Mo3Ni2Si (Fd-3m)

The starting structure is that of Ta3Ni2Si (Fd-3m), with Ta replaced by Mo.

VASP relaxed the atoms and the lattice in PBE, with PBE PAW potentials (Si, Ni_pv, Mo_pv), a 520 eV cutoff, Gaussian smearing of 0.1 eV and 4×4×4 k-points along the computed cell's own vectors. The spins are collinear and spin–orbit coupling is left out, so no moment has an orbital part. An atom's moment is the part within a sphere round it, so the atoms' moments needn't add up to the cell's.

Computing times, on virtual CPUs of a shared Intel Xeon server
Method | k-points | Work | Runs | Total CPU time
PBE (VASP) | 4×4×4 | 1 cell of 24 atoms, relaxed | 5 | 3.5 h
A total includes any relaxation, mostly from another method's geometry, and further runs for band edges, spin states, other properties or references, whose cells and meshes can differ.

A machine-learned potential finds that the relaxed structure, once disturbed, distorts and gains about 12 meV per atom or more. The PBE formation energy is against the pure elements, each relaxed by the same method, and has no fitted corrections. In a test on known compounds, such values lay typically 0.05 eV per atom from measured enthalpies, and over 0.18 in one case of ten. It doesn't show whether the crystal is stable against other compounds.

Property | Method and value
Net spin moment of the 24-atom cell | PBE gives 0.00 μB
Formation energy | PBE gives −0.239 eV/atom
Volume | PBE gives 13.25 Å³ per atom

In PBE the state given has no atom with a moment of 0.1 μB or more, and no gap or one of under 0.1 eV. Its spins started with sizes of 1.5 μB on Ni. The crystal was first relaxed from a start with parallel spins, and two other patterns of signs were then tried at that geometry. Both ended with much the same moments as the first. An order that wasn't tried may lie lower. The relaxation kept the symmetry of the atoms and their starting spins. Any distortions of under 0.02 Å were then averaged out.

The crystal is cubic (Fd-3m). Its 24-atom cell in POSCAR format:
Mo3Ni2Si
1.0
0 5.4169 5.4169
5.4169 0 5.4169
5.4169 5.4169 0
Si Ni Mo
4 8 12
Direct
0.625 0.625 0.625
0.125 0.625 0.625
0.625 0.125 0.625
0.625 0.625 0.125
0.831 0.831 0.831
0.7429 0.419 0.419
0.419 0.7429 0.419
0.419 0.419 0.7429
0.831 0.5071 0.831
0.831 0.831 0.5071
0.5071 0.831 0.831
0.419 0.419 0.419
0.1842 0.8158 0.1842
0.4342 0.0658 0.0658
0.0658 0.4342 0.4342
0.4342 0.0658 0.4342
0.0658 0.0658 0.4342
0.4342 0.4342 0.0658
0.1842 0.1842 0.8158
0.8158 0.1842 0.1842
0.1842 0.8158 0.8158
0.8158 0.8158 0.1842
0.0658 0.4342 0.0658
0.8158 0.1842 0.8158

Spin moments in μB, in the same order of atoms:
PBE: 0.00 0.00 0.00 0.00 0.00 0.00 0.00 0.00 0.00 0.00 0.00 0.00 0.00 0.00 0.00 0.00 0.00 0.00 0.00 0.00 0.00 0.00 0.00 0.00